Relaxed structures: SnSi2

Films of SnSi2 with (100) faces were cut to different thicknesses. Hydrogen caps every broken bond. The in-plane lattice was held at the bulk's, and all atoms relaxed.

The (100) surface of SnSi2 (C2/m), 6.2 Å film, hydrogen-capped, relaxed in PBE (GPAW):
10
Lattice="5.8714 0 0 0 4.1359 0 0 0 19.7105" pbc="T T F"
H 5.788 2.068 6.387
H 3.201 0 6.668
Si 2.357 0 7.916
Sn 0.82 2.068 7.865
Si 3.732 0 9.83
Si 5.027 2.068 9.881
Sn 2.068 0 11.845
Si 0.531 2.068 11.794
H 5.558 2.068 13.042
H 2.972 0 13.324

The (100) surface of SnSi2 (C2/m), 12.3 Å film, hydrogen-capped, relaxed in PBE (GPAW):
16
Lattice="5.8714 0 0 0 4.1359 0 0 0 25.8809" pbc="T T F"
H 5.726 2.068 6.474
H 3.145 0 6.591
Si 2.358 0 7.876
Sn 0.82 2.068 7.917
Si 3.738 0 9.781
Si 5.023 2.068 9.942
Sn 2.071 0 11.789
Si 0.51 2.068 11.892
Si 5.265 2.068 13.989
Sn 3.705 0 14.092
Si 0.753 2.068 15.939
Si 2.038 0 16.1
Si 3.418 0 18.005
Sn 4.956 2.068 17.964
H 2.631 0 19.29
H 0.049 2.068 19.407

The (100) surface of SnSi2 (C2/m), 18.5 Å film, hydrogen-capped, relaxed in PBE (GPAW):
22
Lattice="5.8714 0 0 0 4.1359 0 0 0 32.0513" pbc="T T F"
H 5.735 2.068 6.457
H 3.153 0 6.603
Si 2.356 0 7.882
Sn 0.818 2.068 7.906
Si 3.735 0 9.788
Si 5.022 2.068 9.931
Sn 2.075 0 11.806
Si 0.511 2.068 11.877
Si 5.268 2.068 13.972
Sn 3.707 0 14.122
Si 0.758 2.068 15.912
Si 2.034 0 16.139
Sn 4.957 2.068 17.93
Si 3.396 0 18.08
Si 2.282 0 20.174
Sn 0.718 2.068 20.245
Si 3.642 0 22.12
Si 4.928 2.068 22.263
Sn 1.974 0 24.145
Si 0.436 2.068 24.169
H 5.511 2.068 25.448
H 2.929 0 25.594
